Relaxed structures: WMo3S8

A uniaxial stress strained WMo3S8 along [11-20]. Positive strain is tensile. The atoms and the rest of the lattice relaxed, so that the only stress is the imposed one.

WMo3S8 (P-6m2), -1.5% uniaxial strain along [11-20], relaxed in PBE+D3(BJ) (GPAW):
{"group": "Amm2", "cell": {"a": 24.209, "b": 3.102, "c": 5.473}, "sites": [["Mo", "2a", 0, 0, 0.0003], ["Mo", "4c", 0.2497, 0, 0.6663], ["S", "4c", 0.0649, 0, 0.6681], ["S", "4c", 0.1847, 0, 0.9986], ["S", "4c", 0.3146, 0, 0.9986], ["S", "4c", 0.4346, 0, 0.6681], ["W", "2b", 0.5, 0, 0.0003]]}

WMo3S8 (P-6m2), -0.75% uniaxial strain along [11-20], relaxed in PBE+D3(BJ) (GPAW):
{"group": "Amm2", "cell": {"a": 24.185, "b": 3.126, "c": 5.464}, "sites": [["Mo", "2a", 0, 0, 0.0002], ["Mo", "4c", 0.2497, 0, 0.6665], ["S", "4c", 0.0649, 0, 0.6674], ["S", "4c", 0.1848, 0, 0.9993], ["S", "4c", 0.3145, 0, 0.9993], ["S", "4c", 0.4346, 0, 0.6674], ["W", "2b", 0.5, 0, 0.0002]]}

WMo3S8 (P-6m2), +0.75% uniaxial strain along [11-20], relaxed in PBE+D3(BJ) (GPAW):
{"group": "Amm2", "cell": {"a": 24.136, "b": 3.173, "c": 5.445}, "sites": [["Mo", "2a", 0, 0, 0.0002], ["Mo", "4c", 0.2496, 0, 0.3332], ["S", "4c", 0.0647, 0, 0.3341], ["S", "4c", 0.1849, 0, 0.9992], ["S", "4c", 0.3144, 0, 0.9992], ["S", "4c", 0.4348, 0, 0.3341], ["W", "2b", 0.5, 0, 0.0002]]}

WMo3S8 (P-6m2), +1.5% uniaxial strain along [11-20], relaxed in PBE+D3(BJ) (GPAW):
{"group": "Amm2", "cell": {"a": 24.112, "b": 3.197, "c": 5.436}, "sites": [["Mo", "2a", 0, 0, 0.0004], ["Mo", "4c", 0.2496, 0, 0.333], ["S", "4c", 0.0647, 0, 0.3349], ["S", "4c", 0.1849, 0, 0.9985], ["S", "4c", 0.3143, 0, 0.9985], ["S", "4c", 0.4349, 0, 0.3349], ["W", "2b", 0.5, 0, 0.0004]]}

WMo3S8 (P-6m2), +1.5% uniaxial strain along [11-20], other dimensions held, relaxed in PBE+D3(BJ) (GPAW):
{"group": "Amm2", "cell": {"a": 24.161, "b": 3.197, "c": 5.455}, "sites": [["Mo", "2a", 0, 0, 0.0003], ["Mo", "4c", 0.2496, 0, 0.333], ["S", "4c", 0.0645, 0, 0.3345], ["S", "4c", 0.1851, 0, 0.9988], ["S", "4c", 0.3141, 0, 0.9988], ["S", "4c", 0.4351, 0, 0.3345], ["W", "2b", 0.5, 0, 0.0003]]}
